Trigonal Ru3Pt2Ni from first principles

The starting structure is that of Ru (P6_3/mmc), with 1/3 of the Ru replaced by Pt and 1/6 of the Ru replaced by Ni in one ordered arrangement.

Method
Structure relaxed by PBEsol in a DFT program. Also run on that structure: the hybrid HSE06 and the hybrid HISS. Relaxed separately: the machine-learned potential SevenNet-l3i5.

Computing times, on virtual CPUs of a shared AMD EPYC server
Method | k-points | One run
PBEsol | 15×15×3 | 48 s on 1 CPU
r2SCAN | 15×15×3 | 42 s on 1 CPU
HSE06 | 14×14×3 | 47 s on 8 CPUs
HISS | 14×14×3 | 48 s on 8 CPUs
SevenNet-l3i5 | n/a | under 1 s on 1 CPU
One run is the wall time to compute the 6-atom cell from scratch, at fixed geometry with those k-points, plus any analysis of its bands, orbitals and charges, which differs between methods.

The properties listed below are for a state with no moment on Ni. HSE06 tends to make a metal's bands too wide and its moments too large, so a GGA is often nearer to measurement. HISS tends to make a metal's bands too wide and its moments too large, so a GGA is often nearer to measurement. HISS is a doubly range-separated hybrid on PBE, with exact exchange only at middle range. The density of states is a broadened average over interpolated bands, and can be 20% or more from the value at the Fermi level itself.

Structure
The crystal is trigonal (P3m1). Its primitive cell in POSCAR format:
Ru3Pt2Ni
1.0
2.7051 0 0
-1.3525 2.3427 0
0 0 12.8067
Ni Ru Pt
1 3 2
Direct
0.3333 0.6667 0.7574
0.3333 0.6667 0.0703
0.3333 0.6667 0.4205
0.6667 0.3333 0.9119
0.6667 0.3333 0.2475
0.6667 0.3333 0.5925

Properties
Property | Method and value
Formation energy (eV/atom) | PBEsol gives 0.065, SevenNet-l3i5 gives 0.112
Volume per atom (Å³) | PBEsol gives 13.53, SevenNet-l3i5 gives 14.23
Bulk modulus (GPa) | PBEsol gives 301, SevenNet-l3i5 gives 268
Density of states at E_F (states/eV per atom) | PBEsol gives 1.26, HSE06 gives 0.82, HISS gives 0.75
Shear modulus (GPa) | PBEsol gives 113, SevenNet-l3i5 gives 68
Debye temperature from elasticity (K) | PBEsol gives 380, SevenNet-l3i5 gives 300
Highest phonon at Γ (cm⁻¹) | PBEsol gives 288, SevenNet-l3i5 gives 255

It has no band gap in PBEsol, and the states at the Fermi level are mainly Ru d, Pt d and Ni d. It has none in HSE06 or HISS either.

Stability
At 0 K, PBEsol finds no imaginary vibration at the zone centre. In PBEsol it is unstable against its elements.